Relaxed structures: ThWB4

In ThWB4, one Th atom in 4 was replaced by Y, Ba or La. All runs used one cell of 24 atoms, in which the atoms and the lattice relaxed.

Y substituting for Th in ThWB4 (Cmmm), 1 in 4, relaxed in r2SCAN:
{"group": "Imm2", "cell": {"a": 7.455, "b": 7.49, "c": 9.623}, "sites": [["B", "4c", 0.2475, 0.5, 0.4088], ["B", "4c", 0.2491, 0, 0.0897], ["B", "8e", 0.2469, 0.222, 0.1563], ["B", "8e", 0.2478, 0.372, 0.0005], ["B", "8e", 0.2484, 0.2795, 0.3434], ["Th", "2a", 0, 0, 0.3027], ["Th", "2a", 0, 0, 0.6982], ["Th", "2b", 0, 0.5, 0.8014], ["W", "4d", 0, 0.1694, 0], ["W", "4d", 0, 0.3292, 0.4996], ["Y", "2b", 0, 0.5, 0.2007]]}

Y substituting for Th in ThWB4 (Cmmm), 1 in 4, relaxed in PBEsol:
{"group": "Imm2", "cell": {"a": 7.378, "b": 7.456, "c": 9.573}, "sites": [["B", "4c", 0.2475, 0.5, 0.4085], ["B", "4c", 0.2492, 0, 0.09], ["B", "8e", 0.247, 0.2227, 0.1566], ["B", "8e", 0.2479, 0.3731, 0.0004], ["B", "8e", 0.2485, 0.2785, 0.3433], ["Th", "2a", 0, 0, 0.3027], ["Th", "2a", 0, 0, 0.6981], ["Th", "2b", 0, 0.5, 0.8016], ["W", "4d", 0, 0.1704, 0.9999], ["W", "4d", 0, 0.3285, 0.4997], ["Y", "2b", 0, 0.5, 0.2003]]}

Ba substituting for Th in ThWB4 (Cmmm), 1 in 4, relaxed in r2SCAN:
{"group": "Imm2", "cell": {"a": 7.545, "b": 7.584, "c": 9.737}, "sites": [["B", "4c", 0.2486, 0.5, 0.5906], ["B", "4c", 0.2497, 0, 0.9117], ["B", "8e", 0.2467, 0.2215, 0.846], ["B", "8e", 0.2467, 0.2816, 0.6547], ["B", "8e", 0.2471, 0.1345, 0.4977], ["Ba", "2b", 0, 0.5, 0.1957], ["Th", "2a", 0, 0, 0.3035], ["Th", "2a", 0, 0, 0.699], ["Th", "2b", 0, 0.5, 0.8012], ["W", "4d", 0, 0.1652, 0.0001], ["W", "4d", 0, 0.3316, 0.5011]]}

Ba substituting for Th in ThWB4 (Cmmm), 1 in 4, relaxed in PBEsol:
{"group": "Imm2", "cell": {"a": 7.466, "b": 7.537, "c": 9.677}, "sites": [["B", "4c", 0.2486, 0.5, 0.5908], ["B", "4c", 0.2494, 0, 0.9114], ["B", "8e", 0.2466, 0.2806, 0.6551], ["B", "8e", 0.2468, 0.2226, 0.8456], ["B", "8e", 0.2472, 0.1321, 0.4979], ["Ba", "2b", 0, 0.5, 0.196], ["Th", "2a", 0, 0, 0.3032], ["Th", "2a", 0, 0, 0.6989], ["Th", "2b", 0, 0.5, 0.8015], ["W", "4d", 0, 0.1669, 0.0004], ["W", "4d", 0, 0.3308, 0.5005]]}

La substituting for Th in ThWB4 (Cmmm), 1 in 4, relaxed in r2SCAN:
{"group": "Imm2", "cell": {"a": 7.514, "b": 7.531, "c": 9.682}, "sites": [["B", "4c", 0.2495, 0.5, 0.4105], ["B", "4c", 0.2497, 0.5, 0.5902], ["B", "8e", 0.2492, 0.2209, 0.8446], ["B", "8e", 0.2496, 0.1305, 0.4991], ["B", "8e", 0.2499, 0.28, 0.6557], ["La", "2b", 0, 0.5, 0.1984], ["Th", "2a", 0, 0, 0.3025], ["Th", "2a", 0, 0, 0.6983], ["Th", "2b", 0, 0.5, 0.8016], ["W", "4d", 0, 0.1683, 0.9998], ["W", "4d", 0, 0.3299, 0.5004]]}

La substituting for Th in ThWB4 (Cmmm), 1 in 4, relaxed in PBEsol:
{"group": "Imm2", "cell": {"a": 7.435, "b": 7.492, "c": 9.627}, "sites": [["B", "4c", 0.2496, 0.5, 0.4102], ["B", "4c", 0.2497, 0.5, 0.5904], ["B", "8e", 0.2492, 0.2219, 0.8443], ["B", "8e", 0.2496, 0.129, 0.4992], ["B", "8e", 0.2497, 0.2791, 0.656], ["La", "2b", 0, 0.5, 0.1982], ["Th", "2a", 0, 0, 0.3024], ["Th", "2a", 0, 0, 0.6982], ["Th", "2b", 0, 0.5, 0.8017], ["W", "4d", 0, 0.1694, 0], ["W", "4d", 0, 0.3292, 0.5002]]}
